Relaxed structures: MgZnO2

A uniaxial stress strained MgZnO2 along [110]. Positive strain is tensile. Indices refer to the conventional cell of the ordered crystal (P4/mmm). On the cubic axes of the simpler crystal in which Mg and Zn aren't told apart, [110] is of the type <100>. The atoms and the rest of the lattice relaxed, so that the only stress is the imposed one.

MgZnO2 (P4/mmm), relaxed in BEEF-vdW (VASP):
{"group": "P4/mmm", "cell": {"a": 3.052, "c": 4.31}, "sites": [["Mg", "1d", 0.5, 0.5, 0.5], ["O", "1b", 0, 0, 0.5], ["O", "1c", 0.5, 0.5, 0], ["Zn", "1a", 0, 0, 0]]}

MgZnO2 (P4/mmm), relaxed in optB88-vdW (SIESTA):
{"group": "P4/mmm", "cell": {"a": 3.029, "c": 4.284}, "sites": [["Mg", "1d", 0.5, 0.5, 0.5], ["O", "1b", 0, 0, 0.5], ["O", "1c", 0.5, 0.5, 0], ["Zn", "1a", 0, 0, 0]]}

MgZnO2 (P4/mmm), -3% uniaxial strain along [110], relaxed in r2SCAN (VASP):
{"group": "Cmmm", "cell": {"a": 4.116, "b": 4.288, "c": 4.277}, "sites": [["Mg", "2c", 0, 0.5, 0.5], ["O", "2b", 0, 0.5, 0], ["O", "2d", 0, 0, 0.5], ["Zn", "2a", 0, 0, 0]]}

MgZnO2 (P4/mmm), -3% uniaxial strain along [110], relaxed in BEEF-vdW (VASP):
{"group": "Cmmm", "cell": {"a": 4.187, "b": 4.366, "c": 4.354}, "sites": [["Mg", "2c", 0, 0.5, 0.5], ["O", "2b", 0, 0.5, 0], ["O", "2d", 0, 0, 0.5], ["Zn", "2a", 0, 0, 0]]}

MgZnO2 (P4/mmm), -3% uniaxial strain along [110], relaxed in LDA (GPAW):
{"group": "Cmmm", "cell": {"a": 4.064, "b": 4.233, "c": 4.221}, "sites": [["Mg", "2c", 0, 0.5, 0.5], ["O", "2b", 0, 0.5, 0], ["O", "2d", 0, 0, 0.5], ["Zn", "2a", 0, 0, 0]]}

MgZnO2 (P4/mmm), -3% uniaxial strain along [110], relaxed in optB88-vdW (SIESTA):
{"group": "Cmmm", "cell": {"a": 4.156, "b": 4.322, "c": 4.317}, "sites": [["Mg", "2c", 0, 0.5, 0.5], ["O", "2b", 0, 0.5, 0], ["O", "2d", 0, 0, 0.5], ["Zn", "2a", 0, 0, 0]]}

MgZnO2 (P4/mmm), -1.5% uniaxial strain along [110], relaxed in r2SCAN (VASP):
{"group": "Cmmm", "cell": {"a": 4.18, "b": 4.265, "c": 4.255}, "sites": [["Mg", "2c", 0, 0.5, 0.5], ["O", "2b", 0, 0.5, 0], ["O", "2d", 0, 0, 0.5], ["Zn", "2a", 0, 0, 0]]}

MgZnO2 (P4/mmm), -1.5% uniaxial strain along [110], relaxed in BEEF-vdW (VASP):
{"group": "Cmmm", "cell": {"a": 4.252, "b": 4.34, "c": 4.331}, "sites": [["Mg", "2c", 0, 0.5, 0.5], ["O", "2b", 0, 0.5, 0], ["O", "2d", 0, 0, 0.5], ["Zn", "2a", 0, 0, 0]]}

MgZnO2 (P4/mmm), -1.5% uniaxial strain along [110], relaxed in LDA (GPAW):
{"group": "Cmmm", "cell": {"a": 4.127, "b": 4.21, "c": 4.2}, "sites": [["Mg", "2c", 0, 0.5, 0.5], ["O", "2b", 0, 0.5, 0], ["O", "2d", 0, 0, 0.5], ["Zn", "2a", 0, 0, 0]]}

MgZnO2 (P4/mmm), -1.5% uniaxial strain along [110], relaxed in optB88-vdW (SIESTA):
{"group": "Cmmm", "cell": {"a": 4.22, "b": 4.304, "c": 4.301}, "sites": [["Mg", "2c", 0, 0.5, 0.5], ["O", "2b", 0, 0.5, 0], ["O", "2d", 0, 0, 0.5], ["Zn", "2a", 0, 0, 0]]}

MgZnO2 (P4/mmm), +1.5% uniaxial strain along [110], relaxed in r2SCAN (VASP):
{"group": "Cmmm", "cell": {"a": 4.224, "b": 4.307, "c": 4.216}, "sites": [["Mg", "2c", 0, 0.5, 0.5], ["O", "2b", 0, 0.5, 0], ["O", "2d", 0, 0, 0.5], ["Zn", "2a", 0, 0, 0]]}

MgZnO2 (P4/mmm), +1.5% uniaxial strain along [110], relaxed in BEEF-vdW (VASP):
{"group": "Cmmm", "cell": {"a": 4.296, "b": 4.382, "c": 4.291}, "sites": [["Mg", "2c", 0, 0.5, 0.5], ["O", "2b", 0, 0.5, 0], ["O", "2d", 0, 0, 0.5], ["Zn", "2a", 0, 0, 0]]}

MgZnO2 (P4/mmm), +1.5% uniaxial strain along [110], relaxed in LDA (GPAW):
{"group": "Cmmm", "cell": {"a": 4.17, "b": 4.252, "c": 4.163}, "sites": [["Mg", "2c", 0, 0.5, 0.5], ["O", "2b", 0, 0.5, 0], ["O", "2d", 0, 0, 0.5], ["Zn", "2a", 0, 0, 0]]}

MgZnO2 (P4/mmm), +1.5% uniaxial strain along [110], relaxed in optB88-vdW (SIESTA):
{"group": "Cmmm", "cell": {"a": 4.264, "b": 4.349, "c": 4.264}, "sites": [["Mg", "2c", 0, 0.5, 0.5], ["O", "2b", 0, 0.5, 0], ["O", "2d", 0, 0, 0.5], ["Zn", "2a", 0, 0, 0]]}

MgZnO2 (P4/mmm), +3% uniaxial strain along [110], relaxed in r2SCAN (VASP):
{"group": "Cmmm", "cell": {"a": 4.206, "b": 4.371, "c": 4.2}, "sites": [["Mg", "2c", 0, 0.5, 0.5], ["O", "2b", 0, 0.5, 0], ["O", "2d", 0, 0, 0.5], ["Zn", "2a", 0, 0, 0]]}

MgZnO2 (P4/mmm), +3% uniaxial strain along [110], relaxed in BEEF-vdW (VASP):
{"group": "Cmmm", "cell": {"a": 4.276, "b": 4.446, "c": 4.273}, "sites": [["Mg", "2c", 0, 0.5, 0.5], ["O", "2b", 0, 0.5, 0], ["O", "2d", 0, 0, 0.5], ["Zn", "2a", 0, 0, 0]]}

MgZnO2 (P4/mmm), +3% uniaxial strain along [110], relaxed in LDA (GPAW):
{"group": "Cmmm", "cell": {"a": 4.152, "b": 4.315, "c": 4.147}, "sites": [["Mg", "2c", 0, 0.5, 0.5], ["O", "2b", 0, 0.5, 0], ["O", "2d", 0, 0, 0.5], ["Zn", "2a", 0, 0, 0]]}

MgZnO2 (P4/mmm), +3% uniaxial strain along [110], relaxed in optB88-vdW (SIESTA):
{"group": "Cmmm", "cell": {"a": 4.247, "b": 4.413, "c": 4.244}, "sites": [["Mg", "2c", 0, 0.5, 0.5], ["O", "2b", 0, 0.5, 0], ["O", "2d", 0, 0, 0.5], ["Zn", "2a", 0, 0, 0]]}

MgZnO2 (P4/mmm), +3% uniaxial strain along [110], other dimensions held, relaxed in r2SCAN (VASP):
{"group": "Cmmm", "cell": {"a": 4.244, "b": 4.371, "c": 4.234}, "sites": [["Mg", "2c", 0, 0.5, 0.5], ["O", "2b", 0, 0.5, 0], ["O", "2d", 0, 0, 0.5], ["Zn", "2a", 0, 0, 0]]}

MgZnO2 (P4/mmm), +3% uniaxial strain along [110], other dimensions held, relaxed in BEEF-vdW (VASP):
{"group": "Cmmm", "cell": {"a": 4.317, "b": 4.446, "c": 4.31}, "sites": [["Mg", "2c", 0, 0.5, 0.5], ["O", "2b", 0, 0.5, 0], ["O", "2d", 0, 0, 0.5], ["Zn", "2a", 0, 0, 0]]}

MgZnO2 (P4/mmm), +3% uniaxial strain along [110], other dimensions held, relaxed in LDA (GPAW):
{"group": "Cmmm", "cell": {"a": 4.19, "b": 4.315, "c": 4.181}, "sites": [["Mg", "2c", 0, 0.5, 0.5], ["O", "2b", 0, 0.5, 0], ["O", "2d", 0, 0, 0.5], ["Zn", "2a", 0, 0, 0]]}

MgZnO2 (P4/mmm), +3% uniaxial strain along [110], other dimensions held, relaxed in optB88-vdW (SIESTA):
{"group": "Cmmm", "cell": {"a": 4.284, "b": 4.413, "c": 4.284}, "sites": [["Mg", "2c", 0, 0.5, 0.5], ["O", "2b", 0, 0.5, 0], ["O", "2d", 0, 0, 0.5], ["Zn", "2a", 0, 0, 0]]}
